Relaxed structures: Sn4As3P

In Sn4As3P, one P atom in 4 was replaced by S, Se or Te. All runs used one cell of 32 atoms, in which the atoms and the lattice relaxed.

S substituting for P in Sn4As3P (Pm-3m), 1 in 4, relaxed in PBE:
{"group": "Im-3m", "cell": {"a": 11.536}, "sites": [["As", "24h", 0, 0.2494, 0.2494], ["P", "6b", 0, 0, 0.5], ["S", "2a", 0, 0, 0], ["Sn", "8c", 0.25, 0.25, 0.25], ["Sn", "12d", 0, 0.25, 0.5], ["Sn", "12e", 0, 0, 0.2561]]}

Se substituting for P in Sn4As3P (Pm-3m), 1 in 4, relaxed in PBE:
{"group": "Im-3m", "cell": {"a": 11.562}, "sites": [["As", "24h", 0, 0.2498, 0.2498], ["P", "6b", 0, 0, 0.5], ["Se", "2a", 0, 0, 0], ["Sn", "8c", 0.25, 0.25, 0.25], ["Sn", "12d", 0, 0.25, 0.5], ["Sn", "12e", 0, 0, 0.2598]]}

Te substituting for P in Sn4As3P (Pm-3m), 1 in 4, relaxed in PBE:
{"group": "Im-3m", "cell": {"a": 11.608}, "sites": [["As", "24h", 0, 0.2504, 0.2504], ["P", "6b", 0, 0, 0.5], ["Sn", "8c", 0.25, 0.25, 0.25], ["Sn", "12d", 0, 0.25, 0.5], ["Sn", "12e", 0, 0, 0.2655], ["Te", "2a", 0, 0, 0]]}
